Relaxed structures: MgB2S4

One point defect at a time was put into MgB2S4: B vacancy; Mg vacancy; S vacancy. The perfect cell has 56 atoms. Its lattice was held, and the atoms relaxed.

MgB2S4 (I4/m), relaxed in r2SCAN+D3(BJ)-ATM:
{"group": "I4/m", "cell": {"a": 6.798, "c": 5.174}, "sites": [["B", "4d", 0, 0.5, 0.25], ["Mg", "2a", 0, 0, 0], ["S", "8h", 0.1434, 0.6539, 0]]}

A neutral B vacancy in MgB2S4 (I4/m), 56-atom cell, relaxed in r2SCAN:
{"group": "I-4", "cell": {"a": 13.725, "c": 10.387}, "sites": [["B", "2b", 0, 0, 0.5], ["B", "2c", 0, 0.5, 0.25], ["B", "2d", 0, 0.5, 0.75], ["B", "4e", 0, 0, 0.2479], ["B", "4f", 0, 0.5, 0.0027], ["B", "8g", 0.2427, 0.2554, 0.2638], ["B", "8g", 0.2432, 0.2536, 0.5159], ["Mg", "8g", 0.0056, 0.7706, 0.6602], ["Mg", "8g", 0.0374, 0.1925, 0.035], ["S", "8g", 0.0517, 0.8929, 0.8523], ["S", "8g", 0.0619, 0.9167, 0.375], ["S", "8g", 0.0688, 0.5777, 0.6242], ["S", "8g", 0.0715, 0.427, 0.3744], ["S", "8g", 0.1568, 0.8008, 0.1084], ["S", "8g", 0.1654, 0.3112, 0.1277], ["S", "8g", 0.166, 0.31, 0.6512], ["S", "8g", 0.1774, 0.1781, 0.3904]]}

A neutral B vacancy in MgB2S4 (I4/m), 56-atom cell, relaxed in PBEsol:
{"group": "I-4", "cell": {"a": 13.519, "c": 10.296}, "sites": [["B", "2b", 0, 0, 0.5], ["B", "2c", 0, 0.5, 0.25], ["B", "2d", 0, 0.5, 0.75], ["B", "4e", 0, 0, 0.2446], ["B", "4f", 0, 0.5, 0.0032], ["B", "8g", 0.2423, 0.2541, 0.2625], ["B", "8g", 0.2443, 0.2529, 0.5148], ["Mg", "8g", 0.0071, 0.7664, 0.6677], ["Mg", "8g", 0.0286, 0.2035, 0.0403], ["S", "8g", 0.0567, 0.8942, 0.8555], ["S", "8g", 0.0646, 0.9174, 0.3737], ["S", "8g", 0.0697, 0.5778, 0.1248], ["S", "8g", 0.071, 0.5783, 0.6246], ["S", "8g", 0.1615, 0.8079, 0.1114], ["S", "8g", 0.1673, 0.3169, 0.1278], ["S", "8g", 0.1685, 0.3159, 0.6488], ["S", "8g", 0.1727, 0.1788, 0.3901]]}

A neutral B vacancy in MgB2S4 (I4/m), 56-atom cell, relaxed in r2SCAN+D3(BJ)-ATM:
{"group": "I-4", "cell": {"a": 13.596, "c": 10.348}, "sites": [["B", "2b", 0, 0, 0.5], ["B", "2c", 0, 0.5, 0.25], ["B", "2d", 0, 0.5, 0.75], ["B", "4e", 0, 0, 0.2468], ["B", "4f", 0, 0.5, 0.003], ["B", "8g", 0.2424, 0.2553, 0.2627], ["B", "8g", 0.2435, 0.2537, 0.5149], ["Mg", "8g", 0.0063, 0.7686, 0.6623], ["Mg", "8g", 0.0341, 0.1961, 0.0366], ["S", "8g", 0.0535, 0.893, 0.8534], ["S", "8g", 0.0629, 0.9164, 0.3745], ["S", "8g", 0.0706, 0.5776, 0.6243], ["S", "8g", 0.0723, 0.4262, 0.3746], ["S", "8g", 0.1575, 0.8031, 0.1101], ["S", "8g", 0.1656, 0.3135, 0.1268], ["S", "8g", 0.1667, 0.3123, 0.65], ["S", "8g", 0.1753, 0.1785, 0.3898]]}

A neutral Mg vacancy in MgB2S4 (I4/m), 56-atom cell, spin-polarized, relaxed in r2SCAN:
{"group": "I4/m", "cell": {"a": 13.725, "c": 10.387}, "sites": [["B", "16i", 0.0009, 0.2494, 0.1233], ["B", "16i", 0.0022, 0.2505, 0.3745], ["Mg", "2b", 0, 0, 0.5], ["Mg", "4c", 0, 0.5, 0], ["Mg", "8f", 0.25, 0.25, 0.25], ["S", "8h", 0.0678, 0.8264, 0.5], ["S", "8h", 0.068, 0.8255, 0], ["S", "8h", 0.0714, 0.3281, 0.5], ["S", "8h", 0.072, 0.3278, 0], ["S", "16i", 0.0758, 0.6806, 0.2501], ["S", "16i", 0.0782, 0.1801, 0.2502]]}

A neutral Mg vacancy in MgB2S4 (I4/m), 56-atom cell, spin-polarized, relaxed in PBEsol:
{"group": "I4/m", "cell": {"a": 13.519, "c": 10.296}, "sites": [["B", "16i", 0.0001, 0.2492, 0.1232], ["B", "16i", 0.0017, 0.2506, 0.3746], ["Mg", "2b", 0, 0, 0.5], ["Mg", "4c", 0, 0.5, 0], ["Mg", "8f", 0.25, 0.25, 0.25], ["S", "8h", 0.0715, 0.8258, 0], ["S", "8h", 0.0718, 0.8255, 0.5], ["S", "8h", 0.0746, 0.3271, 0.5], ["S", "8h", 0.075, 0.3264, 0], ["S", "16i", 0.0753, 0.6768, 0.25], ["S", "16i", 0.0768, 0.1767, 0.2504]]}

A neutral Mg vacancy in MgB2S4 (I4/m), 56-atom cell, spin-polarized, relaxed in r2SCAN+D3(BJ)-ATM:
{"group": "I4/m", "cell": {"a": 13.596, "c": 10.348}, "sites": [["B", "16i", 0.001, 0.2489, 0.1233], ["B", "16i", 0.0021, 0.2505, 0.3745], ["Mg", "2b", 0, 0, 0.5], ["Mg", "4c", 0, 0.5, 0], ["Mg", "8f", 0.25, 0.25, 0.25], ["S", "8h", 0.0693, 0.8263, 0], ["S", "8h", 0.0697, 0.826, 0.5], ["S", "8h", 0.0731, 0.3279, 0.5], ["S", "8h", 0.0737, 0.3271, 0], ["S", "16i", 0.0754, 0.6789, 0.2498], ["S", "16i", 0.0779, 0.1781, 0.2504]]}

A neutral S vacancy in MgB2S4 (I4/m), 56-atom cell, relaxed in r2SCAN:
55
Lattice="0 0 10.3874 6.8623 -6.8623 5.1937 6.8623 6.8623 -5.1937" pbc="T T T"
S 5.803 4.424 -2.572
B 6.879 3.471 -1.278
S 9.231 0.985 0.007
S 5.933 2.426 0.039
S 7.836 4.561 0.003
Mg 6.898 0.034 0.135
B 3.464 -0.001 0.973
B 10.284 0.015 1.308
B 6.896 3.506 1.31
S 2.473 -0.969 2.442
S 4.34 1.105 2.427
Mg 3.426 -3.346 2.543
Mg 10.295 -3.397 2.615
S 5.817 -2.506 2.641
S 9.307 -1.043 2.601
S 11.231 1.076 2.609
S 7.941 2.517 2.601
S 5.814 4.436 2.65
B 3.424 0.056 3.816
B 6.895 -3.505 3.892
B 10.276 0.009 3.9
B 6.887 3.423 3.932
Mg 6.631 6.624 4.239
S 6.067 -4.691 5.152
S 7.849 -2.453 5.202
S 11.362 -0.949 5.181
S 2.374 0.989 5.205
S 9.224 0.955 5.218
S 5.924 2.367 5.223
S 7.808 4.535 5.206
S 4.439 -0.885 5.253
Mg 6.857 -0.061 5.336
B 6.908 -3.562 6.479
B 10.309 -0.012 6.491
B 6.855 3.475 6.513
B 3.374 0.077 6.64
S 5.807 -2.532 7.712
S 7.932 -4.436 7.845
S 9.302 -1.064 7.766
S 11.253 1.037 7.824
S 7.938 2.52 7.801
Mg 3.415 -3.355 7.944
Mg 10.272 -3.424 7.871
S 4.306 1.109 8.027
S 2.406 -0.938 8.052
B 6.848 -3.423 9.079
B 10.232 -0.027 9.099
B 3.457 0.018 9.503
Mg 6.867 -6.806 10.019
S 5.875 -4.477 10.378
S 7.818 -2.375 10.383
S 4.688 -1.125 10.404
S 11.266 -1.018 10.383
B 6.858 -3.439 11.682
S 7.942 -4.414 12.947

A neutral S vacancy in MgB2S4 (I4/m), 56-atom cell, relaxed in PBEsol:
55
Lattice="0 0 10.2965 6.7595 -6.7595 5.1482 6.7595 6.7595 -5.1482" pbc="T T T"
S 5.731 4.407 -2.548
B 6.791 3.402 -1.275
S 9.105 1.008 0.006
S 5.813 2.384 0.029
S 7.755 4.496 -0.026
Mg 6.799 0.03 0.471
B 3.394 0.007 0.96
B 10.156 0.013 1.27
B 6.791 3.468 1.273
S 2.383 -0.93 2.423
S 4.319 1.073 2.39
S 9.118 -1.011 2.546
S 5.737 -2.421 2.602
S 11.119 1.043 2.593
S 7.824 2.443 2.553
S 5.733 4.398 2.616
Mg 10.129 -3.335 2.686
B 3.391 0.055 3.789
B 6.772 -3.443 3.866
B 10.109 -0.003 3.859
B 6.791 3.368 3.883
S 5.911 -4.61 5.111
S 11.186 -0.992 5.103
S 2.342 1.016 5.14
S 7.733 4.473 5.142
S 7.773 -2.43 5.161
S 4.361 -0.902 5.221
S 9.094 0.972 5.173
S 5.794 2.343 5.167
Mg 6.76 -0.068 5.557
B 6.799 -3.52 6.418
B 10.176 -0.032 6.416
B 6.751 3.439 6.434
B 3.312 0.086 6.573
S 5.732 -2.435 7.635
S 9.127 -1.051 7.685
S 11.126 1.012 7.74
S 7.808 2.433 7.699
S 7.785 -4.421 7.801
Mg 3.374 -3.302 7.984
S 2.333 -0.9 7.993
S 4.277 1.087 7.958
Mg 10.119 -3.387 8.053
B 6.727 -3.354 9.009
B 10.072 -0.021 9.009
Mg 13.34 -0.174 9.153
B 3.405 0.026 9.418
Mg 6.753 -6.706 9.538
S 5.736 -4.411 10.279
S 7.741 -2.352 10.304
S 4.603 -1.158 10.32
S 11.123 -1.027 10.263
B 6.753 -3.41 11.577
Mg 3.37 -3.296 12.705
S 7.796 -4.407 12.851

A neutral S vacancy in MgB2S4 (I4/m), 56-atom cell, relaxed in r2SCAN+D3(BJ)-ATM:
55
Lattice="0 0 10.3484 6.7978 -6.7978 5.1742 6.7978 6.7978 -5.1742" pbc="T T T"
S 5.755 4.408 -2.561
B 6.82 3.433 -1.275
S 9.154 0.998 0.009
S 5.858 2.403 0.036
S 7.786 4.518 -0.005
Mg 6.833 0.032 0.216
B 3.418 0.005 0.971
B 10.201 0.015 1.297
B 6.833 3.476 1.298
S 2.418 -0.951 2.44
S 4.321 1.09 2.418
Mg 3.391 -3.315 2.526
Mg 10.196 -3.362 2.619
S 5.764 -2.458 2.634
S 9.199 -1.028 2.583
S 11.156 1.06 2.605
S 7.865 2.47 2.586
S 5.761 4.41 2.635
B 3.394 0.057 3.806
B 6.825 -3.469 3.887
B 10.177 0.004 3.886
B 6.822 3.387 3.915
Mg 6.595 6.584 4.134
S 5.982 -4.644 5.14
S 7.802 -2.436 5.189
S 11.255 -0.966 5.156
S 4.391 -0.901 5.236
S 2.351 1.002 5.181
S 9.141 0.966 5.199
S 5.844 2.347 5.203
S 7.754 4.492 5.181
Mg 6.794 -0.062 5.382
B 6.84 -3.532 6.458
B 10.221 -0.015 6.464
B 6.791 3.446 6.482
B 3.335 0.078 6.61
S 5.755 -2.479 7.686
S 9.196 -1.05 7.737
S 7.848 -4.421 7.825
S 11.172 1.026 7.792
S 7.86 2.47 7.763
Mg 10.175 -3.394 7.886
Mg 3.385 -3.325 7.95
S 2.356 -0.921 8.021
S 4.285 1.095 7.992
B 6.778 -3.386 9.053
B 10.14 -0.025 9.066
B 3.418 0.025 9.464
Mg 6.8 -6.743 9.833
S 5.797 -4.437 10.342
S 11.176 -1.021 10.338
S 7.765 -2.357 10.354
S 4.628 -1.135 10.367
B 6.791 -3.414 11.644
S 7.858 -4.401 12.911
